Relaxed structures: HfO2

One point defect at a time was put into HfO2: O vacancy; Hf vacancy; Cu interstitial. The perfect cell has 24 atoms. Its lattice was held, and the atoms relaxed.

A neutral Cu interstitial in HfO2 (P42/nmc), 24-atom cell, spin-polarized, relaxed in PBEsol (VASP):
{"group": "I-4m2", "cell": {"a": 7.104, "c": 10.262}, "sites": [["Cu", "2b", 0, 0, 0.5], ["Hf", "2c", 0, 0.5, 0.25], ["Hf", "2d", 0, 0.5, 0.75], ["Hf", "4e", 0, 0, 0.2441], ["Hf", "8g", 0.2437, 0.2437, 0], ["O", "8i", 0, 0.2395, 0.1429], ["O", "8i", 0, 0.2445, 0.6496], ["O", "8i", 0, 0.262, 0.8947], ["O", "8i", 0, 0.2777, 0.3953]]}
